Monoclinic YAlO3 from first principles

YAlO3 was modelled from ScAlO3 (Cm; itself made from Al2O3 by substitution) by replacing Sc by Y.

Method
The geometry is from PBE (VASP, 520 eV cutoff) under symmetry constraints. Single-point runs followed with r2SCAN (VASP). Values from the machine-learned potential MACE-MPA-0 follow a separate relaxation.

Computing times, on virtual CPUs of a shared server
Method | k-points | One run
PBE (VASP) | 9×5×9 | 3.4 min on 2 CPUs
r2SCAN (VASP) | 9×5×9 | 5.5 min on 4 CPUs
MACE-MPA-0 | n/a | under 1 s on 1 CPU
One run is the wall time to compute the 10-atom cell from scratch, at fixed geometry with those k-points, plus any analysis of its bands, orbitals and charges, which differs between methods.

An atom moved by 1.0 Å as the cell relaxed, so its bonds may not be those that it was built with. The cell's proportions changed by 44% as it relaxed. In PBE, the valence edge lies off the points of symmetry and was only roughly located, which at times puts the hole mass 10% or more off.

Structure
The crystal is monoclinic (Cm). Its primitive cell in extended XYZ format, in Å:
10
Lattice="0 -3.4756 0 -7.0062 0 0.6404 2.5095 1.7378 -5.5288" pbc="T T T"
O 0.278 0 -2.047
O -4.519 -1.738 -3.223
O -1.47 -1.738 -0.256
O -5.699 -1.738 0.177
O -1.459 -1.738 -3.177
O -3.628 0 -0.789
Al -5.274 0 -0.322
Al -0.404 -1.738 -1.649
Y 0.404 -1.738 -4.686
Y -3.223 0 -2.941

Stability
At 0 K, MACE-MPA-0 finds almost no stiffness against one strain.

Properties
Property | Method and value
Band gap (eV) | PBE gives 3.36, r2SCAN gives 4.00
Formation energy (eV/atom) | PBE gives −3.116, MACE-MPA-0 gives −3.237
Volume per atom (Å³) | PBE gives 12.90, MACE-MPA-0 gives 12.91
Harmonic-mean electron mass (m_e) | PBE gives 0.407
Harmonic-mean hole mass (m_e) | PBE gives 2.63

In PBE the gap is indirect; the valence edge is mainly O p; the conduction edge is mainly O s, Al s and Y s.

Experiment
A sample of this composition has been made, with a cell that fits Pnma (quoted by Hernández-Rodríguez et al., 2017).